Relaxed structures: Hf3Si2

In Hf3Si2, a fraction x of the Hf atoms was replaced by Ti. Every composition used one cell of 10 atoms with 6 of these sites, and the atoms and the lattice relaxed.

Hf3Si2 (P4/mbm), relaxed in r2SCAN (VASP):
{"group": "P4/mbm", "cell": {"a": 6.991, "c": 3.659}, "sites": [["Hf", "2a", 0, 0, 0], ["Hf", "4h", 0.1733, 0.6733, 0.5], ["Si", "4g", 0.1237, 0.3763, 0]]}

Hf3Si2 (P4/mbm), relaxed in SOGGA (VASP):
{"group": "P4/mbm", "cell": {"a": 6.971, "c": 3.591}, "sites": [["Hf", "2a", 0, 0, 0], ["Hf", "4h", 0.1738, 0.6738, 0.5], ["Si", "4g", 0.1237, 0.3763, 0]]}

Hf5TiSi4 (P4/m), relaxed in PBEsol (Quantum ESPRESSO):
{"group": "P4/m", "cell": {"a": 6.871, "c": 3.648}, "sites": [["Hf", "1c", 0.5, 0.5, 0], ["Hf", "4k", 0.1718, 0.6764, 0.5], ["Si", "4j", 0.1223, 0.3725, 0], ["Ti", "1a", 0, 0, 0]]}

Hf5TiSi4 (P4/m), relaxed in SOGGA (VASP):
{"group": "P4/m", "cell": {"a": 6.86, "c": 3.63}, "sites": [["Hf", "1c", 0.5, 0.5, 0], ["Hf", "4k", 0.1718, 0.6762, 0.5], ["Si", "4j", 0.1223, 0.3727, 0], ["Ti", "1a", 0, 0, 0]]}

Hf3Ti3Si4 (Amm2), relaxed in PBEsol (Quantum ESPRESSO):
{"group": "Amm2", "cell": {"a": 3.414, "b": 9.709, "c": 9.78}, "sites": [["Hf", "2b", 0.5, 0, 0.8266], ["Hf", "4d", 0, 0.2492, 0.2506], ["Si", "2a", 0, 0, 0.3741], ["Si", "2a", 0, 0, 0.6175], ["Si", "4d", 0, 0.1263, 0.0048], ["Ti", "2b", 0.5, 0, 0.173], ["Ti", "4e", 0.5, 0.1717, 0.4991]]}

Hf3Ti3Si4 (Amm2), relaxed in SOGGA (VASP):
{"group": "Amm2", "cell": {"a": 3.398, "b": 9.694, "c": 9.765}, "sites": [["Hf", "2b", 0.5, 0, 0.8266], ["Hf", "4d", 0, 0.2493, 0.2506], ["Si", "2a", 0, 0, 0.3741], ["Si", "2a", 0, 0, 0.6175], ["Si", "4d", 0, 0.1262, 0.0047], ["Ti", "2b", 0.5, 0, 0.1729], ["Ti", "4e", 0.5, 0.1717, 0.4991]]}

HfTi5Si4 (P4/m), relaxed in PBEsol (Quantum ESPRESSO):
{"group": "P4/m", "cell": {"a": 6.749, "c": 3.351}, "sites": [["Hf", "1c", 0.5, 0.5, 0], ["Si", "4j", 0.1218, 0.3709, 0], ["Ti", "1a", 0, 0, 0], ["Ti", "4k", 0.1704, 0.6745, 0.5]]}

HfTi5Si4 (P4/m), relaxed in SOGGA (VASP):
{"group": "P4/m", "cell": {"a": 6.741, "c": 3.335}, "sites": [["Hf", "1c", 0.5, 0.5, 0], ["Si", "4j", 0.1218, 0.3711, 0], ["Ti", "1a", 0, 0, 0], ["Ti", "4k", 0.1705, 0.6742, 0.5]]}

Ti3Si2 (P4/mbm), relaxed in SOGGA (VASP):
{"group": "P4/mbm", "cell": {"a": 6.632, "c": 3.348}, "sites": [["Si", "4g", 0.1271, 0.3729, 0], ["Ti", "2a", 0, 0, 0], ["Ti", "4h", 0.1721, 0.6721, 0.5]]}
